Hf3VCN3 (Amm2)

This crystal was built from Ti3VCN3 (Amm2; itself made from TiN by substitution) by replacing Ti by Hf.

Structure relaxed by PBE in the program VASP. Relaxed separately: the machine-learned potential MACE-MPA-0 and SCAN (VASP).

Computing times, on virtual CPUs of a shared server
Method | k-points | One run
PBE (VASP) | 11×7×7 | 4.6 min on 2 CPUs
SCAN (VASP) | 11×7×7 | 3.8 min on 8 CPUs
MACE-MPA-0 | n/a | under 1 s on 1 CPU
One run is the wall time to compute the 8-atom cell from scratch, at fixed geometry with those k-points, plus any analysis of its bands, orbitals and charges, which differs between methods.

The density of states is a broadened average over interpolated bands, and can be 20% or more from the value at the Fermi level itself. The formation energy's elemental references include diamond-cubic C. The spins were started parallel, and another order may lie lower.

Property | Method and value
Formation energy (eV/atom) | PBE gives −1.405, MACE-MPA-0 gives −1.452
Spin moment per atom (μB) | PBE gives 0.12, SCAN gives 0.21
Volume per atom (Å³) | PBE gives 11.25, MACE-MPA-0 gives 11.20
Bulk modulus (GPa) | MACE-MPA-0 gives 251
Density of states at E_F (states/eV per atom) | PBE gives 0.36, SCAN gives 0.24

It has no band gap in PBE, and the states at the Fermi level are mainly V d and Hf d.

At 0 K, MACE-MPA-0 finds no imaginary vibration in a supercell of 64 atoms.

The crystal is orthorhombic (Amm2). Its primitive cell in extended XYZ format, in Å:
8
Lattice="3.1691 0 0 0 4.495 3.1597 0 -4.495 3.1597" pbc="T T T"
C 1.585 0 4.796
N 0 -2.259 3.162
N 1.585 0 1.561
N 0 2.259 3.162
Hf 1.585 -2.244 1.587
Hf 1.585 2.244 1.587
Hf 0 0 3.205
V 0 0 6.217